Relaxed structures: V

One point defect at a time was put into pure V: V vacancy; H interstitial; C interstitial. The perfect cell has 32 atoms. Its lattice was held, and the atoms relaxed.

A neutral V vacancy in V (Im-3m), 32-atom cell, relaxed in PBE (Quantum ESPRESSO):
{"group": "Fm-3m", "cell": {"a": 11.981}, "sites": [["V", "4b", 0, 0, 0.5], ["V", "8c", 0.25, 0.25, 0.25], ["V", "24d", 0, 0.25, 0.25], ["V", "24e", 0, 0, 0.2587], ["V", "32f", 0.1175, 0.1175, 0.1175], ["V", "32f", 0.1279, 0.1279, 0.3721]]}

A neutral H interstitial in V (Im-3m), 32-atom cell, relaxed in PBE (Quantum ESPRESSO):
{"group": "I-42m", "cell": {"a": 8.472, "c": 11.981}, "sites": [["H", "2b", 0, 0, 0.5], ["V", "8i", 0.1247, 0.1247, 0.8132], ["V", "8i", 0.1248, 0.1248, 0.0625], ["V", "8i", 0.1263, 0.1263, 0.3107], ["V", "8i", 0.1313, 0.1313, 0.5665], ["V", "16j", 0.1243, 0.3739, 0.9381], ["V", "16j", 0.1245, 0.3736, 0.1878]]}

A neutral C interstitial in V (Im-3m), 32-atom cell, relaxed in PBE (Quantum ESPRESSO):
{"group": "I4/mmm", "cell": {"a": 8.472, "c": 11.981}, "sites": [["C", "2a", 0, 0, 0], ["V", "4e", 0, 0, 0.1604], ["V", "4e", 0, 0, 0.3859], ["V", "8g", 0, 0.5, 0.1263], ["V", "8i", 0, 0.24, 0], ["V", "8j", 0, 0.2577, 0.5], ["V", "16m", 0.2477, 0.2477, 0.125], ["V", "16n", 0, 0.2559, 0.259]]}
